Monoclinic MoWSe6 from first principles

MoWSe6 was modelled from WO3 (Im-3) by replacing O by Se, then replacing 50% of the W by Mo in an ordered pattern.

r2SCAN: meta-GGA DFT (our DFT code), gave the structure
HSE06: hybrid DFT (our DFT code), relaxed for itself
PBEsol: plane-wave DFT (our DFT code), relaxed for itself
PET-OMAD-S: machine-learned potential, relaxed for itself

Computing times, on virtual CPUs of a shared Intel Xeon server
Method | k-points | One run
r2SCAN (our DFT code) | 4×4×4 | 3.7 min on 2 CPUs
PBEsol (our DFT code) | 4×4×4 | 2.5 min on 2 CPUs
r2SCAN+rVV10+SOC (our DFT code) | 4×4×4 | 2.4 min on 8 CPUs
HSE06 (our DFT code) | 2×2×2 | 2.2 min on 2 CPUs
Hartree-Fock (our DFT code) | 2×2×2 | 3.5 min on 6 CPUs
PET-OMAD-S | n/a | under 1 s on 1 CPU
One run is the wall time to compute the 16-atom cell from scratch, at fixed geometry with those k-points, plus any analysis of its bands, orbitals and charges, which differs between methods. Semilocal runs correct the energies, forces and stresses of HSE06 (our DFT code) and Hartree-Fock (our DFT code) for a coarse k-mesh, and a single run's time leaves them out.

{"space_group": "C2/m (No. 12)", "abc_angstrom": [12.59, 8.936, 8.902], "angles": [90, 134.93, 90], "sites": [["Se", "8j", 0.1533, 0.3269, 0.1527], ["Se", "8j", 0.0009, 0.1557, 0.6716], ["Se", "4i", 0.3248, 0, 0.4792], ["Se", "4i", 0.3257, 0, 0.1724], ["Mo", "4f", 0.25, 0.25, 0.5], ["W", "4e", 0.25, 0.25, 0]]}

Mo has 6 Se at 2.48 to 2.49 Å; W has 6 Se at 2.48 to 2.49 Å.

At 0 K, r2SCAN finds no imaginary vibration at the zone centre.

Property | r2SCAN | HSE06 | PBEsol | PET-OMAD-S
Formation energy (eV/atom) | −0.258 | −0.181 | −0.259 | −0.206
Volume per atom (Å³) | 22.16 | 21.51 | 21.45 | 21.57
Bulk modulus (GPa) | n/a | n/a | 92 | 75
Shear modulus (GPa) | n/a | n/a | 64 | 45
Debye temperature from elasticity (K) | n/a | n/a | 350 | 297

It has no band gap in r2SCAN. It has none in HSE06 either. GAM in the program VASP disagrees on the formation energy, giving 0.228 eV/atom.